Computed properties of PNSe (P32)

PNSe was modelled from PNO (P32) by replacing O by Se.

r2SCAN: meta-GGA DFT (our DFT code), gave the structure
HSE06: hybrid DFT (our DFT code), at the r2SCAN geometry
PBEsol: plane-wave DFT (our DFT code), relaxed for itself
RPA@r2SCAN: random-phase approximation (VASP), at the r2SCAN geometry

Computing times, on virtual CPUs of a shared AMD EPYC server
Method | k-points | One run
r2SCAN (our DFT code) | 5×5×4 | 43 s on 1 CPU
PBEsol (our DFT code) | 5×5×4 | 18 s on 1 CPU
r2SCAN+D4 (our DFT code) | 5×5×4 | 21 s on 1 CPU
TM (VASP) | 5×5×4 | not given
DSH (VASP) | 3×3×2 | not given
HSE06 (our DFT code) | 3×3×3 | 57 s on 1 CPU
RPA@r2SCAN (VASP) | n/a | not given
One run is the wall time to compute the 9-atom cell from scratch, at fixed geometry with those k-points, plus any analysis of its bands, orbitals and charges, which differs between methods. One run of DSH (VASP) leaves out the run for its permittivity. Semilocal runs correct the energies, forces and stresses of HSE06 (our DFT code) for a coarse k-mesh, and a single run's time leaves them out. The RPA's time for a cell covers about twenty starts of its program, on the primitive cell and several k-meshes, which count as one run.

The formation energy's elemental references include orthorhombic P. The RPA's numerical error is about 5 meV per atom in a crystal with a clear gap and 15 in one without, or at times three times that, so it doesn't resolve smaller differences. The HSE06 k-mesh is coarse, which can put its gap about 0.05 eV off.

Property | Method and value
Band gap (eV) | r2SCAN gives 2.02, HSE06 gives 2.59, PBEsol gives 1.63
Formation energy (eV/atom) | r2SCAN gives −0.006, PBEsol gives 0.009, RPA@r2SCAN gives 0.121
Volume per atom (Å³) | r2SCAN gives 18.68, PBEsol gives 18.38
Mean static permittivity | r2SCAN gives 11.0, PBEsol gives 12.6
Bulk modulus (GPa) | PBEsol gives 45
Harmonic-mean electron mass (m_e) | HSE06 gives 0.873, PBEsol gives 0.972
Harmonic-mean hole mass (m_e) | HSE06 gives 0.84, PBEsol gives 0.80

In r2SCAN the gap is indirect; the valence edge is mainly Se p; the conduction edge is mainly Se p and P p.

At 0 K, r2SCAN finds no imaginary vibration at the zone centre.

The crystal is trigonal, P32 (No. 145), with a = 5.603 Å, c = 6.183 Å. Its sites are N 3a (0.1643, 0.6894, 0.230); Se 3a (0.7486, 0.0658, 0.071); P 3a (0.0769, 0.5088, 0.017). P has 2 N at 1.58 to 1.60 and 2 Se at 2.26 to 2.31 Å.